Magnetic moments of Nb4MnSi (P4/mcc)

The starting structure is that of Nb4NiSi (P4/mcc), with Ni replaced by Mn.

Method
VASP relaxed the atoms and the lattice in PBE, with PBE PAW potentials (Si, Mn_pv, Nb_pv), a 520 eV cutoff, Gaussian smearing of 0.1 eV and 5×4×2 k-points along the computed cell's own vectors. The spins are collinear and spin–orbit coupling is left out, so no moment has an orbital part. An atom's moment is the part within a sphere round it, so the atoms' moments needn't add up to the cell's. In a test, such moments on V to Ni lay typically 0.2 to 0.4 μB from measured ordered moments. In a test, a search of spin orders like the one below ended with antiparallel spins for three in four known antiferromagnets, and with parallel ones for seven in eight ferromagnets.

Computing times, on virtual CPUs of a shared server
Method | k-points | Work | Runs | Total CPU time
PBE (VASP) | 5×4×2 | 1 cell of 24 atoms, relaxed | 11 | 10 h
A total includes any relaxation, mostly from another method's geometry, and further runs for band edges, spin states, other properties or references, whose cells and meshes can differ.

The PBE formation energy is against the pure elements, each relaxed by the same method, and has no fitted corrections. In a test on known compounds, such values lay typically 0.05 eV per atom from measured enthalpies, and over 0.18 in one case of ten. It doesn't show whether the crystal is stable against other compounds.

Results
Net spin moment of the 24-atom cell: PBE gives 0.00 μB
Formation energy: PBE gives −0.240 eV/atom
Volume: PBE gives 16.53 Å³ per atom

In PBE the state given has antiparallel spins that cancel, and no gap or one of under 0.1 eV. Its spins started with sizes of 4 μB on Mn. The cell was doubled to hold this order. The crystal was first relaxed from a start with parallel spins, and two other patterns of signs were then tried at that geometry. The lower lay 11 meV per atom of Mn below the first state, so it was relaxed in its turn and is the one given. The first had parallel spins, with a net moment of 4.46 μB for this cell. An order that wasn't tried may lie lower. The relaxation kept the symmetry of the atoms and their starting spins. Any distortions of under 0.02 Å were then averaged out.

Structure
The crystal is tetragonal (P4/mcc). Its 24-atom cell in POSCAR format:
Nb4MnSi
1.0
0 0 5.0939
6.2404 0 0
0 12.4807 0
Si Mn Nb
4 4 16
Direct
0.75 0.5 0.25
0.25 0.5 0.25
0.75 0.5 0.75
0.25 0.5 0.75
0.75 0 0
0.25 0 0
0.75 0 0.5
0.25 0 0.5
0.5 0.334 0.0777
0.5 0.666 0.4223
0.5 0.1555 0.333
0.5 0.8445 0.167
0 0.334 0.4223
0 0.8445 0.333
0 0.1555 0.167
0 0.666 0.0777
0.5 0.334 0.5777
0.5 0.666 0.9223
0.5 0.1555 0.833
0.5 0.8445 0.667
0 0.334 0.9223
0 0.8445 0.833
0 0.1555 0.667
0 0.666 0.5777

Spin moments in μB, in the same order of atoms:
PBE: 0.00 0.00 0.00 0.00 1.25 1.25 −1.25 −1.25 −0.03 0.03 0.04 −0.04 0.03 0.04 −0.04 −0.03 0.03 −0.03 −0.04 0.04 −0.03 −0.04 0.04 0.03